Crystal record: NiFe2TiO6 (R3)

NiFe2TiO6 was modelled from NiCr2TiO6 (R3) by replacing Cr by Fe.

We optimised the atoms and lattice with plane-wave PBEsol in our DFT code, keeping the symmetry. For comparison we relaxed it with the machine-learned potential PET-OMat-S and r2SCAN (our DFT code).

Computing times, on virtual CPUs of a shared AMD EPYC server
Method | k-points | One run
PBEsol (our DFT code) | 8×8×8 | 2 min on 1 CPU
r2SCAN (our DFT code) | 8×8×8 | 89 s on 1 CPU
r2SCAN-L (VASP) | 8×8×8 | not given
HSE06 (our DFT code) | 8×8×8 | 2.5 min on 12 CPUs
PET-OMat-S | n/a | under 1 s on 1 CPU
One run is the wall time to compute the 10-atom cell from scratch, at fixed geometry with those k-points, plus any analysis of its bands, orbitals and charges, which differs between methods.

Bulk NiFe2TiO6 was computed with one antiparallel order, which can lower its symmetry. At its relaxed geometry under PBEsol, the parallel order ends within 15 meV per magnetic atom, so the true order is left open.

The crystal is trigonal (R3). Its primitive cell in POSCAR format:
NiFe2TiO6
1.0
2.4336 1.4051 4.5915
-2.4336 1.4051 4.5915
0 -2.8101 4.5915
O Ti Fe Ni
6 1 2 1
Direct
0.1998 0.59 0.8911
0.59 0.8911 0.1998
0.8911 0.1998 0.59
0.4165 0.0745 0.7061
0.0745 0.7061 0.4165
0.7061 0.4165 0.0745
0.4949 0.4949 0.4949
0.8019 0.8019 0.8019
0.2968 0.2968 0.2968
0.9988 0.9988 0.9988

At 0 K, PBEsol finds no imaginary vibration at the zone centre.

Property | PBEsol | PET-OMat-S | r2SCAN
Band gap (eV) | 0.00 | n/a | 1.00
Formation energy (eV/atom) | −1.669 | n/a | n/a
Spin moment per atom (μB) | 0.40 | n/a | 0.80
Volume per atom (Å³) | 9.42 | 10.47 | n/a
Bulk modulus (GPa) | 217 | 182 | n/a

It has no band gap in PBEsol, and the states at the Fermi level are mainly Fe d. PBEsol+DMFT in the program w2dynamics has no result, as its Monte Carlo chains stayed in different states.